Relaxed structures: PbSnSSe

In PbSnSSe, a fraction x of the Se atoms was replaced by Te. Every composition used one cell of 16 atoms with 4 of these sites, and the atoms and the lattice relaxed.

PbSnSSe (C2/m), relaxed in r2SCAN (VASP) (doubtful: the cell's symmetry or starting geometry may have kept it from a lower structure):
{"group": "C2/m", "cell": {"a": 7.347, "b": 4.242, "c": 14.066, "beta": 100.03}, "sites": [["Pb", "2a", 0, 0, 0], ["Pb", "2d", 0, 0.5, 0.5], ["S", "4i", 0.1252, 0, 0.3756], ["Se", "4i", 0.1221, 0.5, 0.8661], ["Sn", "4i", 0.2468, 0, 0.7404]]}

PbSnSSe (C2/m), relaxed in PBEsol (GPAW):
{"group": "C2/m", "cell": {"a": 7.243, "b": 4.181, "c": 13.862, "beta": 100.04}, "sites": [["Pb", "2a", 0, 0, 0], ["Pb", "2d", 0, 0.5, 0.5], ["S", "4i", 0.1252, 0, 0.3756], ["Se", "4i", 0.1219, 0.5, 0.8657], ["Sn", "4i", 0.2464, 0, 0.7399]]}

PbSnSSe (C2/m), relaxed in N12 (VASP) (doubtful: the cell's symmetry or starting geometry may have kept it from a lower structure):
{"group": "C2/m", "cell": {"a": 7.294, "b": 4.211, "c": 13.976, "beta": 100.02}, "sites": [["Pb", "2a", 0, 0, 0], ["Pb", "2d", 0, 0.5, 0.5], ["S", "4i", 0.1253, 0, 0.3757], ["Se", "4i", 0.1219, 0.5, 0.8658], ["Sn", "4i", 0.2466, 0, 0.7402]]}

Pb4Sn4S4TeSe3 (Cm), relaxed in PBEsol (GPAW):
{"group": "Cm", "cell": {"a": 27.607, "b": 4.212, "c": 7.289, "beta": 95.1}, "sites": [["Pb", "2a", 0.2502, 0, 0.7472], ["Pb", "2a", 0.2517, 0.5, 0.2544], ["Pb", "2a", 0.4954, 0, 0.4897], ["Pb", "2a", 0.4987, 0.5, 0.0105], ["S", "2a", 0.1882, 0.5, 0.56], ["S", "2a", 0.1911, 0, 0.0641], ["S", "2a", 0.3112, 0.5, 0.934], ["S", "2a", 0.3127, 0, 0.4388], ["Se", "2a", 0.0681, 0.5, 0.188], ["Se", "2a", 0.4285, 0.5, 0.3078], ["Se", "2a", 0.4332, 0, 0.8117], ["Sn", "2a", 0.1323, 0, 0.369], ["Sn", "2a", 0.1342, 0.5, 0.8879], ["Sn", "2a", 0.3681, 0, 0.1207], ["Sn", "2a", 0.3698, 0.5, 0.6278], ["Te", "2a", 0.0666, 0, 0.6884]]}

Pb4Sn4S4TeSe3 (Cm), relaxed in N12 (VASP) (doubtful: the cells may differ in a second way, such as a distortion that only some of them made, so their differences needn't come from the stated change):
{"group": "Cm", "cell": {"a": 27.711, "b": 4.236, "c": 7.538, "beta": 94.62}, "sites": [["Pb", "2a", 0.0007, 0, 0.0157], ["Pb", "2a", 0.2507, 0, 0.7595], ["Pb", "2a", 0.2523, 0.5, 0.2628], ["Pb", "2a", 0.4951, 0, 0.5087], ["S", "2a", 0.1885, 0.5, 0.5304], ["S", "2a", 0.1894, 0, 0.0522], ["S", "2a", 0.3097, 0.5, 0.9081], ["S", "2a", 0.3118, 0, 0.4246], ["Se", "2a", 0.067, 0.5, 0.1733], ["Se", "2a", 0.429, 0.5, 0.2932], ["Se", "2a", 0.4328, 0, 0.8009], ["Sn", "2a", 0.132, 0.5, 0.9103], ["Sn", "2a", 0.1348, 0, 0.381], ["Sn", "2a", 0.3692, 0, 0.1514], ["Sn", "2a", 0.3706, 0.5, 0.65], ["Te", "2a", 0.0664, 0, 0.678]]}

Pb2Sn2S2TeSe (C2/m), relaxed in PBEsol (GPAW):
{"group": "C2/m", "cell": {"a": 27.736, "b": 4.243, "c": 7.362, "beta": 95.09}, "sites": [["Pb", "2a", 0, 0, 0], ["Pb", "2d", 0, 0.5, 0.5], ["Pb", "4i", 0.2483, 0, 0.7415], ["S", "4i", 0.1881, 0.5, 0.5562], ["S", "4i", 0.1916, 0, 0.0695], ["Se", "4i", 0.0681, 0.5, 0.1869], ["Sn", "4i", 0.1327, 0, 0.3644], ["Sn", "4i", 0.1359, 0.5, 0.8933], ["Te", "4i", 0.0709, 0, 0.692]]}

Pb2Sn2S2TeSe (C2/m), relaxed in N12 (VASP) (doubtful: the cells may differ in a second way, such as a distortion that only some of them made, so their differences needn't come from the stated change):
{"group": "C2/m", "cell": {"a": 27.639, "b": 4.267, "c": 7.676, "beta": 95.58}, "sites": [["Pb", "2a", 0, 0, 0], ["Pb", "2d", 0, 0.5, 0.5], ["Pb", "4i", 0.2483, 0, 0.7351], ["S", "4i", 0.1894, 0, 0.0952], ["S", "4i", 0.191, 0.5, 0.53], ["Se", "4i", 0.0673, 0.5, 0.1862], ["Sn", "4i", 0.1305, 0.5, 0.924], ["Sn", "4i", 0.1355, 0, 0.3706], ["Te", "4i", 0.0708, 0, 0.6995]]}

Pb4Sn4S4Te3Se (Cm), relaxed in PBEsol (GPAW):
{"group": "Cm", "cell": {"a": 27.936, "b": 4.272, "c": 7.407, "beta": 95.1}, "sites": [["Pb", "2a", 0.2501, 0, 0.7428], ["Pb", "2a", 0.2519, 0.5, 0.2522], ["Pb", "2a", 0.495, 0.5, 0.9851], ["Pb", "2a", 0.4992, 0, 0.5067], ["S", "2a", 0.1909, 0.5, 0.5633], ["S", "2a", 0.192, 0, 0.0731], ["S", "2a", 0.309, 0.5, 0.9365], ["S", "2a", 0.311, 0, 0.4461], ["Se", "2a", 0.4275, 0, 0.8134], ["Sn", "2a", 0.1364, 0, 0.3714], ["Sn", "2a", 0.1386, 0.5, 0.88], ["Sn", "2a", 0.3645, 0, 0.1059], ["Sn", "2a", 0.3652, 0.5, 0.6282], ["Te", "2a", 0.067, 0.5, 0.1887], ["Te", "2a", 0.0719, 0, 0.695], ["Te", "2a", 0.4298, 0.5, 0.3116]]}

Pb4Sn4S4Te3Se (Cm), relaxed in N12 (VASP) (doubtful: the cells may differ in a second way, such as a distortion that only some of them made, so their differences needn't come from the stated change):
{"group": "Cm", "cell": {"a": 28.052, "b": 4.296, "c": 7.664, "beta": 94.45}, "sites": [["Pb", "2a", 0.2488, 0, 0.7361], ["Pb", "2a", 0.2511, 0.5, 0.2408], ["Pb", "2a", 0.4936, 0.5, 0.9826], ["Pb", "2a", 0.4986, 0, 0.4876], ["S", "2a", 0.1917, 0.5, 0.5753], ["S", "2a", 0.1941, 0, 0.1001], ["S", "2a", 0.3108, 0.5, 0.946], ["S", "2a", 0.3114, 0, 0.4758], ["Se", "2a", 0.4296, 0, 0.8266], ["Sn", "2a", 0.135, 0, 0.3564], ["Sn", "2a", 0.1371, 0.5, 0.8514], ["Sn", "2a", 0.3633, 0.5, 0.6182], ["Sn", "2a", 0.3658, 0, 0.0838], ["Te", "2a", 0.0676, 0.5, 0.195], ["Te", "2a", 0.0714, 0, 0.7049], ["Te", "2a", 0.4301, 0.5, 0.3193]]}

PbSnSTe (C2/m), relaxed in r2SCAN (VASP) (doubtful: the cell's symmetry or starting geometry may have kept it from a lower structure):
{"group": "C2/m", "cell": {"a": 7.563, "b": 4.367, "c": 14.439, "beta": 100.07}, "sites": [["Pb", "2a", 0, 0, 0], ["Pb", "2d", 0, 0.5, 0.5], ["S", "4i", 0.1277, 0, 0.3832], ["Sn", "4i", 0.241, 0, 0.7241], ["Te", "4i", 0.1192, 0.5, 0.8578]]}

PbSnSTe (C2/m), relaxed in PBEsol (GPAW):
{"group": "C2/m", "cell": {"a": 7.447, "b": 4.3, "c": 14.224, "beta": 100.06}, "sites": [["Pb", "2a", 0, 0, 0], ["Pb", "2d", 0, 0.5, 0.5], ["S", "4i", 0.1277, 0, 0.3831], ["Sn", "4i", 0.2404, 0, 0.7232], ["Te", "4i", 0.119, 0.5, 0.8573]]}

PbSnSTe (C2/m), relaxed in N12 (VASP) (doubtful: the cell's symmetry or starting geometry may have kept it from a lower structure):
{"group": "C2/m", "cell": {"a": 7.492, "b": 4.327, "c": 14.363, "beta": 100.01}, "sites": [["Pb", "2a", 0, 0, 0], ["Pb", "2d", 0, 0.5, 0.5], ["S", "4i", 0.1276, 0, 0.3829], ["Sn", "4i", 0.2409, 0, 0.7243], ["Te", "4i", 0.1191, 0.5, 0.8576]]}
